Relaxed structures: BaCd2P2

Biaxial strain was applied to BaCd2P2 in the (11-20) plane. Positive strain is tensile. Indices refer to the conventional cell of the ordered crystal (P-3m1). The atoms and the rest of the lattice relaxed, so that the only stress is the imposed one.

BaCd2P2 (P-3m1), relaxed in r2SCAN (VASP):
{"group": "P-3m1", "cell": {"a": 4.426, "c": 7.601}, "sites": [["Ba", "1a", 0, 0, 0], ["Cd", "2d", "1/3", "2/3", 0.6309], ["P", "2d", "1/3", "2/3", 0.2671]]}

BaCd2P2 (P-3m1), -3% biaxial strain in the (11-20) plane, relaxed in r2SCAN (VASP):
{"group": "C2/m", "cell": {"a": 7.436, "b": 4.509, "c": 7.373, "beta": 90.0}, "sites": [["Ba", "2a", 0, 0, 0], ["Cd", "4i", 0.1723, 0.5, 0.3678], ["P", "4i", 0.1646, 0.5, 0.7358]]}

BaCd2P2 (P-3m1), -3% biaxial strain in the (11-20) plane, relaxed in PBEsol (GPAW):
{"group": "C2/m", "cell": {"a": 7.342, "b": 4.454, "c": 7.259, "beta": 90.0}, "sites": [["Ba", "2a", 0, 0, 0], ["Cd", "4i", 0.1733, 0.5, 0.3673], ["P", "4i", 0.1639, 0.5, 0.7366]]}

BaCd2P2 (P-3m1), -1.5% biaxial strain in the (11-20) plane, relaxed in r2SCAN (VASP):
{"group": "C2/m", "cell": {"a": 7.551, "b": 4.466, "c": 7.487, "beta": 90.0}, "sites": [["Ba", "2a", 0, 0, 0], ["Cd", "4i", 0.1692, 0.5, 0.3684], ["P", "4i", 0.1658, 0.5, 0.7343]]}

BaCd2P2 (P-3m1), -1.5% biaxial strain in the (11-20) plane, relaxed in PBEsol (GPAW):
{"group": "C2/m", "cell": {"a": 7.456, "b": 4.41, "c": 7.371, "beta": 90.0}, "sites": [["Ba", "2a", 0, 0, 0], ["Cd", "4i", 0.1696, 0.5, 0.368], ["P", "4i", 0.1655, 0.5, 0.735]]}

BaCd2P2 (P-3m1), +1.5% biaxial strain in the (11-20) plane, relaxed in r2SCAN (VASP):
{"group": "C2/m", "cell": {"a": 7.781, "b": 4.389, "c": 7.715, "beta": 90.0}, "sites": [["Ba", "2a", 0, 0, 0], ["Cd", "4i", 0.1647, 0.5, 0.3699], ["P", "4i", 0.1671, 0.5, 0.7315]]}

BaCd2P2 (P-3m1), +1.5% biaxial strain in the (11-20) plane, relaxed in PBEsol (GPAW):
{"group": "C2/m", "cell": {"a": 7.683, "b": 4.333, "c": 7.596, "beta": 90.0}, "sites": [["Ba", "2a", 0, 0, 0], ["Cd", "4i", 0.1643, 0.5, 0.3698], ["P", "4i", 0.1673, 0.5, 0.7319]]}

BaCd2P2 (P-3m1), +3% biaxial strain in the (11-20) plane, relaxed in r2SCAN (VASP):
{"group": "C2/m", "cell": {"a": 7.896, "b": 4.355, "c": 7.829, "beta": 90.0}, "sites": [["Ba", "2a", 0, 0, 0], ["Cd", "4i", 0.1634, 0.5, 0.3706], ["P", "4i", 0.1671, 0.5, 0.7302]]}

BaCd2P2 (P-3m1), +3% biaxial strain in the (11-20) plane, relaxed in PBEsol (GPAW):
{"group": "C2/m", "cell": {"a": 7.797, "b": 4.299, "c": 7.708, "beta": 90.0}, "sites": [["Ba", "2a", 0, 0, 0], ["Cd", "4i", 0.1626, 0.5, 0.3706], ["P", "4i", 0.1676, 0.5, 0.7305]]}

BaCd2P2 (P-3m1), +3% biaxial strain in the (11-20) plane, other dimensions held, relaxed in r2SCAN (VASP):
{"group": "C2/m", "cell": {"a": 7.896, "b": 4.426, "c": 7.829, "beta": 90.0}, "sites": [["Ba", "2a", 0, 0, 0], ["Cd", "4i", 0.1649, 0.5, 0.3703], ["P", "4i", 0.1669, 0.5, 0.7298]]}

BaCd2P2 (P-3m1), +3% biaxial strain in the (11-20) plane, other dimensions held, relaxed in PBEsol (GPAW):
{"group": "C2/m", "cell": {"a": 7.797, "b": 4.37, "c": 7.708, "beta": 90.0}, "sites": [["Ba", "2a", 0, 0, 0], ["Cd", "4i", 0.1644, 0.5, 0.3702], ["P", "4i", 0.1671, 0.5, 0.73]]}
